W2Re2MoS6Se4 (Cm)

This crystal was derived from W2Mo3S6Se4 (Cm; itself made from MoS2 by substitution) by replacing 66.7% of the Mo by Re in an ordered pattern.

VASP relaxed the cell in r2SCAN+D3(BJ), with PBE PAW potentials (S, Se, Mo_sv, W_sv, Re), a 450 eV cutoff, Gaussian smearing of 0.1 eV.

Computing times, on virtual CPUs of a shared Intel Xeon server
Method | k-points | One run
r2SCAN+D3(BJ) (VASP) | 9×9×3 | not given
r2SCAN+D3(BJ) (GPAW) | 9×9×3 | 16 min on 8 CPUs
One run is the wall time to compute the 15-atom cell from scratch, at fixed geometry with those k-points, plus any analysis of its bands, orbitals and charges, which differs between methods.

The formation energy's elemental references include the S8 molecule. The density of states is a broadened average over interpolated bands, and can be 20% or more from the value at the Fermi level itself.

The crystal is monoclinic (Cm). Its primitive cell in extended XYZ format, in Å:
15
Lattice="0 -3.1801 0 -7.8942 1.59 0.2114 0.3271 0 -11.3254" pbc="T T T"
S -1.188 -1.59 -6.497
S -5.652 0 -11.048
S -0.673 -1.59 -1.791
S -4.416 -1.59 -1.976
S -6.931 -1.59 -3.787
S -5.302 0 -5.976
Se -3.959 -1.59 -8.424
Se -7.439 -1.59 -8.715
Se -1.995 0 -10.739
Se -2.685 0 -4.166
Mo -7.725 -1.59 -0.023
Re -4.62 -1.59 -4.348
Re -1.52 -1.59 -8.817
W -6.227 0 -2.111
W -2.998 0 -6.684

Its r2SCAN+D3(BJ) energy of mixing from W2Mo3S6Se4 and W2Re3S6Se4 in the Cm structure is +18 meV/atom.

Property | r2SCAN+D3(BJ)
Formation energy (eV/atom) | −0.654
Volume per atom (Å³) | 18.94
Density of states within 0.4 eV of E_F (states/eV per atom) | 0.32

It has no band gap in r2SCAN+D3(BJ).